Relaxed structures: Ga2AlSb3

The Al and Ga atoms of Ga2AlSb3 were arranged in different patterns on the sites that they share. All patterns used one cell of 12 atoms with 6 of these sites, and the atoms and the lattice relaxed.

Ga2AlSb3 (Cc), relaxed in PBE (GPAW):
{"group": "Cc", "cell": {"a": 7.607, "b": 13.175, "c": 7.607, "beta": 109.45}, "sites": [["Al", "4a", 0.0833, 0.4166, 0.0006], ["Ga", "4a", 0.0829, 0.0833, 0.0003], ["Ga", "4a", 0.083, 0.2497, 0.5002], ["Sb", "4a", 0.2079, 0.0833, 0.3751], ["Sb", "4a", 0.2081, 0.2498, 0.875], ["Sb", "4a", 0.2082, 0.4164, 0.3755]]}

Ga2AlSb3 (Cm), relaxed in PBE (GPAW):
{"group": "Cm", "cell": {"a": 7.607, "b": 13.175, "c": 7.607, "beta": 109.45}, "sites": [["Al", "4b", 0.3337, 0.1667, 0], ["Ga", "2a", 0.3333, 0, 0.4995], ["Ga", "2a", 0.3337, 0.5, 0.9999], ["Ga", "4b", 0.3337, 0.3335, 0.4995], ["Sb", "2a", 0.2083, 0, 0.1246], ["Sb", "2a", 0.2085, 0.5, 0.6249], ["Sb", "4b", 0.2086, 0.1667, 0.6247], ["Sb", "4b", 0.2087, 0.3335, 0.1247]]}
